Nb4SiGe3Se4 (I-42m)

This crystal was modelled from NbSiSe (P4/nmm) by replacing 75% of the Si by Ge in an ordered pattern.

Method
We optimised the atoms and lattice with plane-wave r2SCAN+D3(BJ) in our DFT code, keeping the symmetry. We then ran LDA (VASP) on the result. For comparison we relaxed it with rVV10 (our DFT code) and optPBE-vdW (VASP).

Computing times, on virtual CPUs of a shared AMD EPYC server
Method | k-points | One run
r2SCAN+D3(BJ) (our DFT code) | 6×6×6 | 1.8 min on 1 CPU
rVV10 (our DFT code) | 6×6×6 | 58 s on 1 CPU
LDA (VASP) | 6×6×6 | not given
optPBE-vdW (VASP) | 6×6×6 | not given
r2SCAN (our DFT code) | 6×6×6 | 59 s on 1 CPU
One run is the wall time to compute the 12-atom cell from scratch, at fixed geometry with those k-points, plus any analysis of its bands, orbitals and charges, which differs between methods.

optPBE-vdW is a nonlocal van der Waals functional whose exchange was fitted to molecular dimers. The density of states is a broadened average over interpolated bands, and can be 20% or more from the value at the Fermi level itself.

Properties
Property | r2SCAN+D3(BJ) | rVV10 | LDA | optPBE-vdW
Formation energy (eV/atom) | −0.628 | −0.441 | n/a | −0.497
Volume per atom (Å³) | 18.77 | 19.78 | n/a | 19.86
Bulk modulus (GPa) | n/a | 59 | n/a | n/a
Density of states within 0.4 eV of E_F (states/eV per atom) | 0.42 | 0.49 | 0.47 | 0.48
Shear modulus (GPa) | n/a | 35 | n/a | n/a

It has no band gap in r2SCAN+D3(BJ), and the states at the Fermi level are mainly Nb d.

Stability
At 0 K, r2SCAN+D3(BJ) finds no imaginary vibration at the zone centre.

Structure
The crystal is tetragonal (I-42m). Its primitive cell in extended XYZ format, in Å:
12
Lattice="-3.4847 3.4847 0 -3.4847 -3.4847 0 3.4847 0 9.2746" pbc="T T T"
Ge 0 0 0
Ge -3.485 0 0
Ge -1.742 -1.742 0
Si -1.742 1.742 0
Se 1.742 -0.014 6.074
Se -1.742 0.014 6.074
Se -3.471 -1.742 3.2
Se -3.499 1.742 3.2
Nb -5.227 -0.041 2.024
Nb -1.742 0.041 2.024
Nb 0.041 1.742 7.251
Nb -0.041 -1.742 7.251